Monoclinic YGaAl2O6 from first principles

YGaAl2O6 was derived from GaAlO3 (Cm; itself made from Ga2O3 by substitution) by making a 2 + 2 superlattice of Ga and In (100) planes (on the ordered crystal's own axes), then replacing In by Y.

PBEsol: plane-wave DFT (VASP), gave the structure
SevenNet-0: machine-learned potential, relaxed for itself

Computing times, on virtual CPUs of a shared server
Method | k-points | One run
PBEsol (VASP) | 7×4×2 | 5 min on 2 CPUs
SevenNet-0 | n/a | under 1 s on 1 CPU
One run is the wall time to compute the 20-atom cell from scratch, at fixed geometry with those k-points, plus any analysis of its bands, orbitals and charges, which differs between methods.

A machine-learned potential finds that this structure, once disturbed, distorts and gains at least 30 meV per atom.

Property | Method and value
Band gap (eV) | PBEsol gives 2.11
Formation energy (eV/atom) | PBEsol gives −2.803, SevenNet-0 gives −2.741
Volume per atom (Å³) | PBEsol gives 11.24, SevenNet-0 gives 11.72
Harmonic-mean electron mass (m_e) | PBEsol gives 0.403

In PBEsol the gap is direct; the valence edge is mainly O p; the conduction edge is mainly Ga s and O s.

At 0 K, SevenNet-0 finds it unstable, with imaginary vibration at the zone centre (down to 112i cm⁻¹).

The crystal is monoclinic (Pm). Its primitive cell in POSCAR format:
YGaAl2O6
1.0
0 -3.1301 0
-6.3051 0 0.1026
-2.9313 0 -11.3448
O Al Y Ga
12 4 2 2
Direct
0.5 0.2526 0.9909
0 0.8 0.4622
0 0.1966 0.5276
0.5 0.7506 0.0099
0.5 0.8923 0.6861
0 0.447 0.1566
0 0.6084 0.8448
0.5 0.1676 0.3037
0 0.0244 0.8524
0.5 0.4695 0.3796
0.5 0.3931 0.6795
0 0.8924 0.1877
0.5 0.8348 0.8488
0 0.3154 0.367
0.5 0.1751 0.6055
0 0.7397 0.0817
0 0.6518 0.6414
0.5 0.813 0.3366
0.5 0.2803 0.1434
0 0.2956 0.8947

Y has 6 O at 2.09 to 2.34 Å; Ga has 4 O at 1.84 to 1.92 Å.